Relaxed structures: TiMo3N4

Biaxial strain was applied to TiMo3N4 in the (100) plane. Positive strain is tensile. Indices refer to the conventional cell of the ordered crystal (P2/m). On the hexagonal axes of the simpler crystal in which Ti and Mo aren't told apart, (100) is of the type {10-10}. The atoms and the rest of the lattice relaxed, so that the only stress is the imposed one.

TiMo3N4 (P2/m), unstable to distortion according to a learned potential, relaxed in r2SCAN (VASP):
{"group": "P2/m", "cell": {"a": 4.933, "b": 2.858, "c": 5.621, "beta": 90.16}, "sites": [["Mo", "1c", 0, 0, 0.5], ["Mo", "1e", 0.5, 0.5, 0], ["Mo", "1h", 0.5, 0.5, 0.5], ["N", "2m", 0.3315, 0, 0.7529], ["N", "2n", 0.1636, 0.5, 0.2433], ["Ti", "1a", 0, 0, 0]]}

TiMo3N4 (P2/m), unstable to distortion according to a learned potential, relaxed in PBEsol (VASP):
{"group": "P2/m", "cell": {"a": 4.894, "b": 2.832, "c": 5.594, "beta": 90.09}, "sites": [["Mo", "1c", 0, 0, 0.5], ["Mo", "1e", 0.5, 0.5, 0], ["Mo", "1h", 0.5, 0.5, 0.5], ["N", "2m", 0.3316, 0, 0.7522], ["N", "2n", 0.1646, 0.5, 0.2451], ["Ti", "1a", 0, 0, 0]]}

TiMo3N4 (P2/m), -0.8% biaxial strain in the (100) plane, relaxed in r2SCAN (VASP):
{"group": "P2/m", "cell": {"a": 4.962, "b": 2.836, "c": 5.577, "beta": 90.16}, "sites": [["Mo", "1c", 0, 0, 0.5], ["Mo", "1e", 0.5, 0.5, 0], ["Mo", "1h", 0.5, 0.5, 0.5], ["N", "2m", 0.3295, 0, 0.753], ["N", "2n", 0.1651, 0.5, 0.243], ["Ti", "1a", 0, 0, 0]]}

TiMo3N4 (P2/m), -0.8% biaxial strain in the (100) plane, relaxed in PBEsol (VASP):
{"group": "P2/m", "cell": {"a": 4.923, "b": 2.81, "c": 5.549, "beta": 90.09}, "sites": [["Mo", "1c", 0, 0, 0.5], ["Mo", "1e", 0.5, 0.5, 0], ["Mo", "1h", 0.5, 0.5, 0.5], ["N", "2m", 0.3296, 0, 0.7523], ["N", "2n", 0.1661, 0.5, 0.2449], ["Ti", "1a", 0, 0, 0]]}

TiMo3N4 (P2/m), -1.6% biaxial strain in the (100) plane, relaxed in r2SCAN (VASP):
{"group": "P2/m", "cell": {"a": 4.994, "b": 2.813, "c": 5.532, "beta": 90.15}, "sites": [["Mo", "1c", 0, 0, 0.5], ["Mo", "1e", 0.5, 0.5, 0], ["Mo", "1h", 0.5, 0.5, 0.5], ["N", "2m", 0.3273, 0, 0.7531], ["N", "2n", 0.1667, 0.5, 0.2428], ["Ti", "1a", 0, 0, 0]]}

TiMo3N4 (P2/m), -1.6% biaxial strain in the (100) plane, relaxed in PBEsol (VASP):
{"group": "P2/m", "cell": {"a": 4.954, "b": 2.787, "c": 5.504, "beta": 90.09}, "sites": [["Mo", "1c", 0, 0, 0.5], ["Mo", "1e", 0.5, 0.5, 0], ["Mo", "1h", 0.5, 0.5, 0.5], ["N", "2m", 0.3275, 0, 0.7524], ["N", "2n", 0.1677, 0.5, 0.2446], ["Ti", "1a", 0, 0, 0]]}

TiMo3N4 (P2/m), -2.4% biaxial strain in the (100) plane, relaxed in r2SCAN (VASP):
{"group": "P2/m", "cell": {"a": 5.029, "b": 2.79, "c": 5.487, "beta": 90.14}, "sites": [["Mo", "1c", 0, 0, 0.5], ["Mo", "1e", 0.5, 0.5, 0], ["Mo", "1h", 0.5, 0.5, 0.5], ["N", "2m", 0.3249, 0, 0.7532], ["N", "2n", 0.1684, 0.5, 0.2427], ["Ti", "1a", 0, 0, 0]]}

TiMo3N4 (P2/m), -2.4% biaxial strain in the (100) plane, relaxed in PBEsol (VASP):
{"group": "P2/m", "cell": {"a": 4.987, "b": 2.764, "c": 5.46, "beta": 90.08}, "sites": [["Mo", "1c", 0, 0, 0.5], ["Mo", "1e", 0.5, 0.5, 0], ["Mo", "1h", 0.5, 0.5, 0.5], ["N", "2m", 0.3252, 0, 0.7525], ["N", "2n", 0.1695, 0.5, 0.2444], ["Ti", "1a", 0, 0, 0]]}

TiMo3N4 (P2/m), -2.4% biaxial strain in the (100) plane, other dimensions held, relaxed in r2SCAN (VASP):
{"group": "P2/m", "cell": {"a": 4.933, "b": 2.79, "c": 5.487, "beta": 90.16}, "sites": [["Mo", "1c", 0, 0, 0.5], ["Mo", "1e", 0.5, 0.5, 0], ["Mo", "1h", 0.5, 0.5, 0.5], ["N", "2m", 0.3274, 0, 0.7532], ["N", "2n", 0.1661, 0.5, 0.2428], ["Ti", "1a", 0, 0, 0]]}

TiMo3N4 (P2/m), -2.4% biaxial strain in the (100) plane, other dimensions held, relaxed in PBEsol (VASP):
{"group": "P2/m", "cell": {"a": 4.894, "b": 2.764, "c": 5.46, "beta": 90.08}, "sites": [["Mo", "1c", 0, 0, 0.5], ["Mo", "1e", 0.5, 0.5, 0], ["Mo", "1h", 0.5, 0.5, 0.5], ["N", "2m", 0.3275, 0, 0.7526], ["N", "2n", 0.1671, 0.5, 0.2444], ["Ti", "1a", 0, 0, 0]]}
